Relaxed structures: Ba2ZrTiO6

In Ba2ZrTiO6, one Zr atom in 4 was replaced by Nb, Ta or Bi. All runs used one cell of 40 atoms, in which the atoms and the lattice relaxed.

Ba2ZrTiO6 (P4mm), relaxed in r2SCAN+D3(BJ):
{"group": "P4mm", "cell": {"a": 5.749, "c": 4.181}, "sites": [["Ba", "2c", 0, 0.5, 0.9949], ["O", "1a", 0, 0, 0.0343], ["O", "1b", 0.5, 0.5, 0.0082], ["O", "4d", 0.2418, 0.2418, 0.5139], ["Ti", "1a", 0, 0, 0.4658], ["Zr", "1b", 0.5, 0.5, 0.5041]]}

Nb substituting for Zr in Ba2ZrTiO6 (P4mm), 1 in 4, spin-polarized, relaxed in r2SCAN:
{"group": "I4mm", "cell": {"a": 11.523, "c": 8.306}, "sites": [["Ba", "8d", 0, 0.2498, 0.5014], ["Ba", "8d", 0, 0.2499, 0.0034], ["Nb", "2a", 0, 0, 0.2559], ["O", "2a", 0, 0, 0.0116], ["O", "2a", 0, 0, 0.4997], ["O", "4b", 0, 0.5, 0.008], ["O", "8c", 0.1237, 0.1237, 0.256], ["O", "8c", 0.1287, 0.1287, 0.7564], ["O", "8c", 0.2498, 0.2498, 0.0179], ["O", "16e", 0.1285, 0.37, 0.2604], ["Ti", "8c", 0.2492, 0.2492, 0.739], ["Zr", "2a", 0, 0, 0.756], ["Zr", "4b", 0, 0.5, 0.2565]]}

Nb substituting for Zr in Ba2ZrTiO6 (P4mm), 1 in 4, spin-polarized, relaxed in PBEsol:
{"group": "I4mm", "cell": {"a": 11.454, "c": 8.239}, "sites": [["Ba", "8d", 0, 0.2498, 0.5014], ["Ba", "8d", 0, 0.25, 0.0031], ["Nb", "2a", 0, 0, 0.2561], ["O", "2a", 0, 0, 0.0114], ["O", "2a", 0, 0, 0.4997], ["O", "4b", 0, 0.5, 0.008], ["O", "8c", 0.124, 0.124, 0.256], ["O", "8c", 0.1288, 0.1288, 0.7563], ["O", "8c", 0.2498, 0.2498, 0.0162], ["O", "16e", 0.1285, 0.3699, 0.2609], ["Ti", "8c", 0.2494, 0.2494, 0.7397], ["Zr", "2a", 0, 0, 0.7562], ["Zr", "4b", 0, 0.5, 0.2566]]}

Nb substituting for Zr in Ba2ZrTiO6 (P4mm), 1 in 4, spin-polarized, relaxed in r2SCAN+D3(BJ):
{"group": "I4mm", "cell": {"a": 11.491, "c": 8.271}, "sites": [["Ba", "8d", 0, 0.2499, 0.5018], ["Ba", "8d", 0, 0.25, 0.0034], ["Nb", "2a", 0, 0, 0.2561], ["O", "2a", 0, 0, 0.0116], ["O", "2a", 0, 0, 0.4997], ["O", "4b", 0, 0.5, 0.0079], ["O", "8c", 0.1238, 0.1238, 0.256], ["O", "8c", 0.1287, 0.1287, 0.7564], ["O", "8c", 0.2498, 0.2498, 0.017], ["O", "16e", 0.1285, 0.37, 0.2603], ["Ti", "8c", 0.2493, 0.2493, 0.7396], ["Zr", "2a", 0, 0, 0.7562], ["Zr", "4b", 0, 0.5, 0.2565]]}

Ta substituting for Zr in Ba2ZrTiO6 (P4mm), 1 in 4, spin-polarized, relaxed in r2SCAN:
{"group": "I4mm", "cell": {"a": 11.528, "c": 8.297}, "sites": [["Ba", "8d", 0, 0.2501, 0.5017], ["Ba", "8d", 0, 0.2503, 0.0034], ["O", "2a", 0, 0, 0.0123], ["O", "2a", 0, 0, 0.4986], ["O", "4b", 0, 0.5, 0.008], ["O", "8c", 0.1229, 0.1229, 0.2559], ["O", "8c", 0.1286, 0.1286, 0.7561], ["O", "8c", 0.2498, 0.2498, 0.0176], ["O", "16e", 0.1285, 0.3699, 0.2603], ["Ta", "2a", 0, 0, 0.2558], ["Ti", "8c", 0.2489, 0.2489, 0.7395], ["Zr", "2a", 0, 0, 0.7559], ["Zr", "4b", 0, 0.5, 0.2565]]}

Ta substituting for Zr in Ba2ZrTiO6 (P4mm), 1 in 4, spin-polarized, relaxed in PBEsol:
{"group": "I4mm", "cell": {"a": 11.46, "c": 8.233}, "sites": [["Ba", "8d", 0, 0.2502, 0.751], ["Ba", "8d", 0, 0.2503, 0.2499], ["O", "2a", 0, 0, 0.241], ["O", "2a", 0, 0, 0.7537], ["O", "4b", 0, 0.5, 0.2449], ["O", "8c", 0.1234, 0.1234, 0.997], ["O", "8c", 0.1287, 0.1287, 0.4967], ["O", "8c", 0.2498, 0.2498, 0.2369], ["O", "16e", 0.1284, 0.3699, 0.9921], ["Ta", "2a", 0, 0, 0.997], ["Ti", "8c", 0.2491, 0.2491, 0.5127], ["Zr", "2a", 0, 0, 0.4969], ["Zr", "4b", 0, 0.5, 0.4962]]}

Ta substituting for Zr in Ba2ZrTiO6 (P4mm), 1 in 4, spin-polarized, relaxed in r2SCAN+D3(BJ):
{"group": "I4mm", "cell": {"a": 11.497, "c": 8.262}, "sites": [["Ba", "8d", 0, 0.2502, 0.5022], ["Ba", "8d", 0, 0.2503, 0.0035], ["O", "2a", 0, 0, 0.0123], ["O", "2a", 0, 0, 0.4988], ["O", "4b", 0, 0.5, 0.0078], ["O", "8c", 0.123, 0.123, 0.2559], ["O", "8c", 0.1286, 0.1286, 0.7561], ["O", "8c", 0.2498, 0.2498, 0.0167], ["O", "16e", 0.1285, 0.3699, 0.2602], ["Ta", "2a", 0, 0, 0.2558], ["Ti", "8c", 0.249, 0.249, 0.7401], ["Zr", "2a", 0, 0, 0.756], ["Zr", "4b", 0, 0.5, 0.2566]]}

Bi substituting for Zr in Ba2ZrTiO6 (P4mm), 1 in 4, spin-polarized, relaxed in r2SCAN:
{"group": "I4mm", "cell": {"a": 11.579, "c": 8.479}, "sites": [["Ba", "8d", 0, 0.2515, 0.998], ["Ba", "8d", 0, 0.2518, 0.4989], ["Bi", "2a", 0, 0, 0.2554], ["O", "2a", 0, 0, 0.5141], ["O", "2a", 0, 0, 0.9981], ["O", "4b", 0, 0.5, 0.0062], ["O", "8c", 0.1289, 0.1289, 0.76], ["O", "8c", 0.1341, 0.1341, 0.266], ["O", "8c", 0.2495, 0.2495, 0.0224], ["O", "16e", 0.1275, 0.3704, 0.7591], ["Ti", "8c", 0.2482, 0.2482, 0.7339], ["Zr", "2a", 0, 0, 0.7542], ["Zr", "4b", 0, 0.5, 0.2536]]}

Bi substituting for Zr in Ba2ZrTiO6 (P4mm), 1 in 4, spin-polarized, relaxed in PBEsol (doubtful):
{"group": "I4mm", "cell": {"a": 11.517, "c": 8.408}, "sites": [["Ba", "8d", 0, 0.2518, 0.9908], ["Ba", "8d", 0, 0.2521, 0.4927], ["Bi", "2a", 0, 0, 0.2496], ["O", "2a", 0, 0, 0.5082], ["O", "2a", 0, 0, 0.9921], ["O", "4b", 0, 0.5, 0.0002], ["O", "8c", 0.1288, 0.1288, 0.7544], ["O", "8c", 0.1345, 0.1345, 0.2624], ["O", "8c", 0.2491, 0.2491, 0.0149], ["O", "16e", 0.1273, 0.3702, 0.7539], ["Ti", "8c", 0.2483, 0.2483, 0.7286], ["Zr", "2a", 0, 0, 0.7484], ["Zr", "4b", 0, 0.5, 0.2473]]}

Bi substituting for Zr in Ba2ZrTiO6 (P4mm), 1 in 4, spin-polarized, relaxed in r2SCAN+D3(BJ):
{"group": "I4mm", "cell": {"a": 11.547, "c": 8.437}, "sites": [["Ba", "8d", 0, 0.2514, 0.9985], ["Ba", "8d", 0, 0.2518, 0.4993], ["Bi", "2a", 0, 0, 0.2554], ["O", "2a", 0, 0, 0.5138], ["O", "2a", 0, 0, 0.9982], ["O", "4b", 0, 0.5, 0.0061], ["O", "8c", 0.1289, 0.1289, 0.7599], ["O", "8c", 0.1341, 0.1341, 0.2658], ["O", "8c", 0.2495, 0.2495, 0.0213], ["O", "16e", 0.1276, 0.3703, 0.7591], ["Ti", "8c", 0.2482, 0.2482, 0.7344], ["Zr", "2a", 0, 0, 0.7543], ["Zr", "4b", 0, 0.5, 0.2538]]}
